Relaxed structures from a DFT study of Sb on P's site in GaP (F-43m); neutral

They can include metastable forms, forms that only their symmetry keeps from distorting, and reference structures, such as a clean host or a free molecule. Many lattices were held, and may come from another functional.

A supercell with the defect (32 Ga, 31 P and 1 Sb atoms), relaxed in r2SCAN:
64
Lattice="0 10.9335 0 -10.9335 0 0 0 0 10.9335" pbc="T T T"
Ga -5.464 0 0.001
Ga -2.738 2.732 0.001
Ga 0 5.47 0.001
Ga -8.201 8.196 0.001
Sb -9.566 1.367 1.366
P -4.099 1.367 1.366
P -6.8 4.134 1.366
P -1.399 4.134 1.366
P -9.566 6.834 1.366
P -4.099 6.834 1.366
P -6.8 9.534 1.366
P -1.399 9.534 1.366
Ga -2.738 0 2.733
Ga -5.464 2.732 2.733
Ga -8.201 5.47 2.733
Ga -2.751 5.483 2.736
Ga -5.451 8.183 2.736
Ga 0 8.196 2.733
Ga -0.106 2.838 2.839
Ga -8.095 10.827 2.84
P -6.8 1.367 4.132
P -1.399 1.367 4.132
P -9.566 4.134 4.132
P -4.101 4.103 4.101
P -6.831 6.833 4.101
P -1.368 6.835 4.101
P -9.566 9.534 4.132
P -4.098 9.566 4.101
Ga 0 0 5.471
Ga -8.201 2.732 5.471
Ga -2.751 2.735 5.484
Ga -5.468 5.466 5.467
Ga -0.002 5.483 5.484
Ga -8.199 8.183 5.484
Ga -2.734 8.2 5.467
Ga -5.451 10.931 5.484
P -9.566 1.367 6.833
P -4.099 1.367 6.833
P -6.831 4.103 6.832
P -1.368 4.103 6.834
P -9.566 6.834 6.833
P -4.099 6.834 6.833
P -6.831 9.566 6.834
P -1.368 9.566 6.832
Ga -8.201 0 8.197
Ga -5.451 2.735 8.184
Ga 0 2.732 8.197
Ga -8.199 5.483 8.184
Ga -2.734 5.466 8.201
Ga -5.468 8.2 8.201
Ga -0.002 8.183 8.184
Ga -2.751 10.931 8.184
P -6.8 1.367 9.533
P -1.399 1.367 9.533
P -9.566 4.134 9.533
P -9.566 9.534 9.533
P -4.098 4.103 9.564
P -6.831 6.835 9.564
P -1.368 6.833 9.564
P -4.101 9.566 9.564
Ga -8.095 2.838 10.829
Ga -0.106 10.827 10.829
Ga -5.451 5.483 10.932
Ga -2.751 8.183 10.932

A supercell with the defect (108 Ga, 107 P and 1 Sb atoms), relaxed in r2SCAN:
216
Lattice="0 16.4002 0 -16.4002 0 0 0 0 16.4002" pbc="T T T"
Ga -10.928 0.002 0.002
Ga -2.739 2.731 0.002
Ga -16.398 5.472 0.002
Ga -10.905 5.495 -0.002
Ga -2.761 13.639 -0.001
Ga -13.669 13.661 0.002
Sb -15.034 1.367 1.367
P -9.562 1.367 1.367
P -4.105 1.367 1.367
P -12.261 4.139 1.365
P -6.833 4.101 1.367
P -1.406 4.139 1.369
P -15.034 6.838 1.367
P -9.55 6.85 1.37
P -4.117 6.851 1.363
P -12.299 9.567 1.367
P -6.833 9.567 1.367
P -1.368 9.567 1.367
P -15.033 12.295 1.367
P -9.55 12.283 1.363
P -4.117 12.283 1.37
P -12.261 14.994 1.369
P -6.833 15.032 1.367
P -1.405 14.995 1.365
Ga -2.739 0.002 2.731
Ga -10.928 2.731 2.732
Ga -5.468 2.736 2.736
Ga -13.669 5.472 2.732
Ga -8.197 5.469 2.735
Ga -2.762 5.495 2.735
Ga -10.931 8.203 2.735
Ga -5.474 8.207 2.736
Ga -0.003 8.202 2.736
Ga -13.664 10.932 2.736
Ga -8.193 10.926 2.736
Ga -2.735 10.931 2.735
Ga -10.905 13.638 2.735
Ga -16.398 13.661 2.731
Ga -5.469 13.665 2.735
Ga -8.198 16.398 2.736
Ga -0.11 2.843 2.843
Ga -13.557 16.291 2.843
P -12.261 1.365 4.139
P -6.833 1.367 4.101
P -1.405 1.368 4.139
P -15.035 4.139 4.139
P -9.565 4.101 4.101
P -4.105 4.104 4.104
P -12.299 6.835 4.101
P -6.834 6.835 4.103
P -1.371 6.839 4.104
P -15.033 9.567 4.101
P -9.565 9.566 4.103
P -4.102 9.567 4.103
P -12.296 12.295 4.104
P -6.833 12.298 4.103
P -1.367 12.298 4.101
P -15.032 14.995 4.139
P -9.561 15.029 4.104
P -4.102 15.033 4.101
Ga -16.398 0.002 5.472
Ga -10.905 -0.002 5.495
Ga -13.669 2.731 5.472
Ga -8.197 2.735 5.469
Ga -2.761 2.735 5.495
Ga -10.933 5.467 5.467
Ga -5.47 5.47 5.47
Ga -0.002 5.495 5.495
Ga -13.665 8.203 5.469
Ga -8.2 8.2 5.469
Ga -2.736 8.203 5.47
Ga -10.93 10.93 5.47
Ga -5.466 10.934 5.469
Ga -0.002 10.931 5.469
Ga -13.666 13.639 5.495
Ga -8.197 13.664 5.47
Ga -2.733 13.667 5.467
Ga -5.469 16.399 5.469
P -15.033 1.367 6.838
P -12.299 4.101 6.835
P -6.834 4.103 6.836
P -1.371 4.104 6.839
P -9.567 6.833 6.833
P -4.101 6.835 6.835
P -12.297 9.566 6.836
P -6.833 9.567 6.834
P -1.369 9.567 6.835
P -9.565 12.299 6.835
P -4.1 12.3 6.833
P -12.296 15.029 6.839
P -6.833 15.031 6.835
P -1.367 15.033 6.835
P -9.55 1.37 6.851
P -4.117 1.363 6.85
P -15.03 6.851 6.851
P -15.037 12.283 6.85
Ga -10.931 2.735 8.203
Ga -5.474 2.736 8.207
Ga -0.003 2.736 8.202
Ga -13.665 5.469 8.203
Ga -8.2 5.469 8.2
Ga -2.736 5.47 8.203
Ga -10.931 8.2 8.2
Ga -5.467 8.201 8.201
Ga -0.003 8.207 8.207
Ga -13.664 10.926 8.207
Ga -8.199 10.933 8.201
Ga -2.735 10.934 8.2
Ga -10.93 13.664 8.203
Ga -5.466 13.665 8.2
Ga -0.002 13.665 8.203
Ga -13.664 16.398 8.202
Ga -8.193 16.397 8.207
Ga -2.735 16.399 8.203
P -12.299 1.367 9.567
P -6.833 1.367 9.567
P -1.368 1.367 9.567
P -15.033 4.101 9.567
P -9.565 4.103 9.566
P -4.102 4.103 9.567
P -12.297 6.836 9.566
P -6.833 6.834 9.567
P -1.369 6.835 9.567
P -15.033 9.567 9.567
P -9.566 9.567 9.567
P -4.101 9.567 9.567
P -12.297 12.298 9.567
P -6.833 12.299 9.567
P -1.369 12.298 9.566
P -15.033 15.032 9.567
P -9.565 15.031 9.567
P -4.102 15.031 9.566
Ga -13.664 2.736 10.932
Ga -8.193 2.736 10.926
Ga -2.735 2.735 10.931
Ga -10.93 5.47 10.93
Ga -5.467 5.469 10.934
Ga -0.002 5.469 10.931
Ga -13.664 8.207 10.926
Ga -8.199 8.201 10.933
Ga -2.735 8.2 10.934
Ga -10.931 10.934 10.934
Ga -5.467 10.933 10.933
Ga -0.003 10.926 10.926
Ga -13.665 13.665 10.931
Ga -8.2 13.665 10.934
Ga -2.736 13.664 10.93
Ga -10.931 16.398 10.931
Ga -5.474 16.397 10.926
Ga -0.003 16.398 10.932
P -15.034 1.367 12.295
P -9.55 1.363 12.283
P -4.117 1.37 12.283
P -12.296 4.104 12.295
P -6.833 4.103 12.298
P -1.367 4.101 12.298
P -9.565 6.835 12.299
P -4.1 6.833 12.3
P -15.037 6.85 12.283
P -12.297 9.567 12.298
P -6.833 9.567 12.299
P -1.369 9.566 12.298
P -15.03 12.283 12.283
P -9.567 12.3 12.3
P -4.101 12.299 12.299
P -12.299 15.033 12.298
P -6.834 15.031 12.298
P -1.371 15.029 12.295
Ga -2.762 -0.002 13.638
Ga -10.905 2.735 13.639
Ga -13.665 5.495 13.639
Ga -0.002 13.638 13.638
Ga -13.669 0.002 13.661
Ga -16.398 2.731 13.661
Ga -5.47 2.735 13.665
Ga -8.197 5.47 13.664
Ga -2.734 5.467 13.667
Ga -10.93 8.203 13.664
Ga -5.467 8.2 13.665
Ga -0.002 8.203 13.665
Ga -13.665 10.931 13.665
Ga -8.2 10.934 13.665
Ga -2.736 10.93 13.664
Ga -10.933 13.667 13.667
Ga -5.47 13.664 13.664
Ga -8.197 16.398 13.665
P -12.261 1.369 14.995
P -6.833 1.367 15.032
P -1.406 1.365 14.994
P -15.032 4.139 14.995
P -9.561 4.104 15.029
P -4.102 4.101 15.033
P -12.296 6.839 15.029
P -6.833 6.836 15.031
P -1.367 6.835 15.033
P -15.033 9.567 15.032
P -9.565 9.567 15.031
P -4.102 9.566 15.031
P -12.299 12.298 15.033
P -6.834 12.298 15.031
P -1.371 12.295 15.029
P -15.035 14.994 14.994
P -9.565 15.033 15.033
P -4.105 15.029 15.029
Ga -13.557 2.843 16.29
Ga -0.11 16.29 16.29
Ga -8.199 2.736 16.398
Ga -5.47 5.469 16.398
Ga -13.664 8.202 16.398
Ga -8.193 8.207 16.398
Ga -2.735 8.203 16.398
Ga -10.931 10.931 16.398
Ga -5.474 10.926 16.398
Ga -0.003 10.932 16.398
Ga -8.197 13.665 16.398
Ga -5.468 16.398 16.398

A supercell with the defect (32 Ga, 31 P and 1 Sb atoms), relaxed in HSE06 with r2SCAN's correction to the forces for the k-mesh:
64
Lattice="0 10.9251 0 -10.9251 0 0 0 0 10.9251" pbc="T T T"
Ga -5.459 0 0.001
Ga -2.735 2.73 0.001
Ga 0 5.466 0.001
Ga -8.195 8.19 0.001
Sb -9.559 1.366 1.365
P -4.096 1.366 1.365
P -6.796 4.129 1.366
P -1.397 4.129 1.365
P -9.559 6.829 1.365
P -4.096 6.829 1.365
P -6.796 9.528 1.365
P -1.397 9.528 1.365
Ga -2.735 0 2.731
Ga -5.459 2.73 2.731
Ga -8.195 5.466 2.731
Ga -2.748 5.478 2.734
Ga -5.447 8.177 2.734
Ga 0 8.19 2.731
Ga -0.102 2.833 2.833
Ga -8.092 10.823 2.834
P -6.796 1.366 4.128
P -1.397 1.366 4.128
P -9.559 4.129 4.128
P -4.098 4.099 4.098
P -6.826 6.827 4.098
P -1.367 6.83 4.098
P -9.559 9.528 4.128
P -4.095 9.558 4.098
Ga 0 0 5.466
Ga -8.195 2.73 5.466
Ga -2.748 2.733 5.479
Ga -5.463 5.462 5.463
Ga -0.003 5.478 5.479
Ga -8.192 8.177 5.479
Ga -2.732 8.194 5.463
Ga -5.447 10.922 5.479
P -9.559 1.366 6.828
P -4.096 1.366 6.828
P -6.826 4.099 6.827
P -1.367 4.099 6.829
P -9.559 6.829 6.828
P -4.097 6.829 6.828
P -6.826 9.558 6.829
P -1.367 9.558 6.827
Ga -8.195 0 8.191
Ga -5.447 2.733 8.178
Ga 0 2.73 8.191
Ga -8.192 5.478 8.178
Ga -2.732 5.462 8.195
Ga -5.463 8.194 8.195
Ga -0.003 8.177 8.178
Ga -2.748 10.923 8.178
P -6.796 1.366 9.527
P -1.397 1.366 9.527
P -9.559 4.129 9.527
P -9.559 9.528 9.527
P -4.095 4.099 9.557
P -6.826 6.83 9.557
P -1.367 6.827 9.557
P -4.098 9.558 9.557
Ga -8.092 2.833 10.823
Ga -0.102 10.823 10.824
Ga -5.447 5.478 10.923
Ga -2.748 8.177 10.923

A supercell with the defect (32 Ga, 31 P and 1 Sb atoms), relaxed in PBEsol with r2SCAN's correction to the forces for the k-mesh:
64
Lattice="0 10.9486 0 -10.9486 0 0 0 0 10.9486" pbc="T T T"
Ga -5.471 0 0.001
Ga -2.742 2.736 0.001
Ga 0 5.477 0.001
Ga -8.213 8.207 0.001
Sb -9.579 1.369 1.368
P -4.105 1.369 1.368
P -6.809 4.139 1.369
P -1.401 4.14 1.367
P -9.579 6.843 1.368
P -4.105 6.843 1.368
P -6.809 9.547 1.367
P -1.401 9.548 1.369
Ga -2.741 0 2.737
Ga -5.471 2.736 2.737
Ga -8.213 5.477 2.737
Ga -2.755 5.491 2.74
Ga -5.458 8.194 2.74
Ga 0 8.207 2.737
Ga -0.106 2.842 2.844
Ga -8.106 10.842 2.844
P -6.809 1.37 4.138
P -1.401 1.368 4.138
P -9.578 4.14 4.138
P -4.106 4.108 4.107
P -6.841 6.843 4.107
P -1.37 6.845 4.107
P -9.581 9.548 4.138
P -4.104 9.579 4.107
Ga 0 0 5.479
Ga -8.213 2.736 5.479
Ga -2.754 2.739 5.492
Ga -5.475 5.473 5.475
Ga -0.003 5.491 5.492
Ga -8.21 8.194 5.492
Ga -2.737 8.211 5.475
Ga -5.458 10.946 5.492
P -9.579 1.369 6.842
P -4.105 1.37 6.842
P -6.841 4.108 6.841
P -1.37 4.108 6.843
P -9.579 6.843 6.842
P -4.105 6.844 6.842
P -6.841 9.579 6.843
P -1.37 9.579 6.841
Ga -8.213 0 8.209
Ga -5.459 2.739 8.196
Ga 0 2.736 8.209
Ga -8.21 5.49 8.196
Ga -2.738 5.473 8.212
Ga -5.475 8.211 8.212
Ga -0.003 8.194 8.195
Ga -2.755 10.946 8.195
P -6.809 1.368 9.547
P -1.401 1.37 9.546
P -9.58 4.139 9.546
P -9.578 9.548 9.546
P -4.104 4.108 9.578
P -6.841 6.844 9.578
P -1.37 6.843 9.578
P -4.106 9.579 9.578
Ga -8.106 2.842 10.844
Ga -0.107 10.842 10.843
Ga -5.459 5.49 10.947
Ga -2.754 8.194 10.947
